Relaxed structures: VCoNiSi3

One point defect at a time was put into VCoNiSi3: V vacancy (4-fold site); Si-on-Co antisite (next to 7 Si and 1 V). The perfect cell has 36 atoms. Its lattice was held, and the atoms relaxed.

VCoNiSi3 (R3m), relaxed in r2SCAN:
{"group": "R3m", "cell": {"a": 3.781, "c": 37.636}, "sites": [["Co", "3a", 0, 0, 0.2496], ["Co", "3a", 0, 0, 0.7499], ["Ni", "3a", 0, 0, 0.0003], ["Ni", "3a", 0, 0, 0.5004], ["Si", "3a", 0, 0, 0.0623], ["Si", "3a", 0, 0, 0.3109], ["Si", "3a", 0, 0, 0.5635], ["Si", "3a", 0, 0, 0.688], ["Si", "3a", 0, 0, 0.812], ["Si", "3a", 0, 0, 0.938], ["V", "3a", 0, 0, 0.1882], ["V", "3a", 0, 0, 0.4369]]}

VCoNiSi3 (R3m), relaxed in PBEsol:
{"group": "R3m", "cell": {"a": 3.773, "c": 37.608}, "sites": [["Co", "3a", 0, 0, 0.2499], ["Co", "3a", 0, 0, 0.7504], ["Ni", "3a", 0, 0, 0.4998], ["Ni", "3a", 0, 0, 0.9995], ["Si", "3a", 0, 0, 0.062], ["Si", "3a", 0, 0, 0.188], ["Si", "3a", 0, 0, 0.3117], ["Si", "3a", 0, 0, 0.437], ["Si", "3a", 0, 0, 0.6892], ["Si", "3a", 0, 0, 0.9372], ["V", "3a", 0, 0, 0.563], ["V", "3a", 0, 0, 0.812]]}

A neutral V vacancy (4-fold site) in VCoNiSi3 (R3m), 36-atom cell, relaxed in r2SCAN:
35
Lattice="0 6.5491 0 5.6717 3.2745 0 -1.8906 -1.0915 -12.5452" pbc="T T T"
Si 0.001 0 -11.729
Si 1.891 3.273 -11.729
Si 3.78 6.55 -11.729
Si 0.003 2.181 -10.167
Si 3.778 2.181 -10.175
Si 1.89 5.461 -10.167
Co -0.002 -0.001 -9.431
Co 1.891 3.276 -9.432
Co 3.783 6.548 -9.432
V 1.894 1.094 -8.608
V -0.003 4.368 -8.61
V 3.781 4.362 -8.61
Si -0.05 -0.029 -7.048
Si 1.941 3.246 -7.048
Si 3.781 6.607 -7.048
Ni 1.836 1.06 -6.272
Ni 0.055 4.334 -6.273
Ni 3.781 4.43 -6.273
V 0 2.183 -5.471
V 1.891 5.458 -5.471
Si 1.924 1.111 -3.923
Si 3.781 4.328 -3.923
Si -0.033 4.385 -3.923
Co 0 2.183 -3.136
Co 1.891 5.457 -3.136
Co 3.781 2.183 -3.024
Si 0.017 0.01 -2.4
Si 1.874 3.284 -2.399
Si 3.781 6.53 -2.399
Si 0 2.183 -0.853
Si 1.89 5.457 -0.853
Si 3.781 2.183 -0.813
Ni 1.893 3.273 -0.005
Ni 5.669 3.273 -0.009
Ni 3.781 6.552 -0.005

A neutral V vacancy (4-fold site) in VCoNiSi3 (R3m), 36-atom cell, relaxed in PBEsol:
35
Lattice="0 6.5349 0 5.6594 3.2675 0 -1.8865 -1.0892 -12.5361" pbc="T T T"
Ni 0.001 2.178 -12.534
Ni 1.886 5.447 -12.534
Si 0.001 0.001 -11.715
Si 1.886 3.266 -11.716
Si 3.772 6.536 -11.716
Si 3.77 2.176 -10.153
Si 0.003 2.176 -10.144
Si 1.886 5.449 -10.144
Co -0.001 -0.001 -9.421
Co 1.886 3.269 -9.421
Co 3.774 6.533 -9.421
V 1.891 1.092 -8.603
V -0.005 4.359 -8.604
V 3.773 4.351 -8.604
Si -0.047 -0.027 -7.046
Si 1.933 3.241 -7.046
Si 3.773 6.588 -7.046
Ni 1.838 1.061 -6.274
Ni 0.049 4.328 -6.275
Ni 3.773 4.413 -6.275
V 0 2.179 -5.471
V 1.887 5.446 -5.471
Si 1.93 1.114 -3.941
Si 3.773 4.306 -3.942
Si -0.043 4.382 -3.942
Co 0 2.179 -3.14
Co 1.887 5.446 -3.14
Co 3.773 2.178 -3.007
Si 0.019 0.011 -2.399
Si 1.868 3.278 -2.399
Si 3.773 6.514 -2.399
Si 0 2.178 -0.854
Si 1.886 5.446 -0.854
Si 3.773 2.178 -0.8
Ni 5.658 3.267 -0.002

A neutral Si-on-Co antisite (next to 7 Si and 1 V) in VCoNiSi3 (R3m), 36-atom cell, relaxed in r2SCAN:
36
Lattice="0 6.5491 0 5.6717 3.2745 0 -1.8906 -1.0915 -12.5452" pbc="T T T"
Ni -0.002 2.184 -12.495
Ni 3.783 2.184 -12.495
Ni 1.89 5.456 -12.495
Si -0.008 -0.005 -11.701
Si 1.891 3.284 -11.701
Si 3.789 6.545 -11.701
Si 0.001 2.182 -10.177
Si 3.78 2.182 -10.175
Si 1.891 5.459 -10.177
Co 0.001 0 -9.421
Co 1.89 3.274 -9.421
Co 3.781 6.549 -9.421
V 1.888 1.09 -8.669
V 0.003 4.364 -8.669
V 3.781 4.369 -8.669
Si -0.019 -0.011 -7.102
Si 1.909 3.265 -7.102
Si 3.781 6.57 -7.102
Ni 1.868 1.079 -6.363
Ni 0.022 4.353 -6.363
Ni 3.781 4.392 -6.363
V 0 2.183 -5.528
V 3.781 2.183 -5.466
V 1.891 5.458 -5.528
Si 1.814 1.047 -4.036
Si 0.077 4.322 -4.036
Si 3.781 4.454 -4.036
Co 0 2.183 -3.102
Si 3.781 2.183 -3.099
Co 1.891 5.458 -3.102
Si 0.099 0.057 -2.238
Si 1.792 3.332 -2.239
Si 3.781 6.435 -2.239
Si 0 2.183 -0.771
Si 1.89 5.458 -0.771
Si 3.781 2.183 -0.656

A neutral Si-on-Co antisite (next to 7 Si and 1 V) in VCoNiSi3 (R3m), 36-atom cell, relaxed in PBEsol:
36
Lattice="0 6.5349 0 5.6594 3.2675 0 -1.8865 -1.0892 -12.5361" pbc="T T T"
Ni -0.001 2.179 -12.481
Ni 3.774 2.179 -12.481
Ni 1.886 5.444 -12.481
Si -0.008 -0.005 -11.686
Si 1.887 3.277 -11.686
Si 3.781 6.53 -11.686
Si 0.002 2.177 -10.154
Si 3.771 2.177 -10.151
Si 1.887 5.448 -10.154
Co 0 0 -9.41
Co 1.886 3.268 -9.41
Co 3.773 6.534 -9.41
V 1.883 1.087 -8.659
V 0.003 4.355 -8.659
V 3.773 4.36 -8.659
Si -0.018 -0.01 -7.098
Si 1.904 3.258 -7.098
Si 3.773 6.555 -7.098
Ni 1.866 1.077 -6.363
Ni 0.021 4.345 -6.363
Ni 3.773 4.381 -6.363
V 0 2.178 -5.529
V 3.773 2.178 -5.472
V 1.886 5.446 -5.529
Si 1.804 1.041 -4.045
Si 0.083 4.309 -4.045
Si 3.773 4.452 -4.045
Co 0 2.178 -3.1
Si 3.773 2.178 -3.112
Co 1.886 5.446 -3.1
Si 0.098 0.056 -2.24
Si 1.789 3.324 -2.241
Si 3.773 6.422 -2.241
Si 0 2.178 -0.771
Si 1.886 5.446 -0.771
Si 3.773 2.178 -0.663
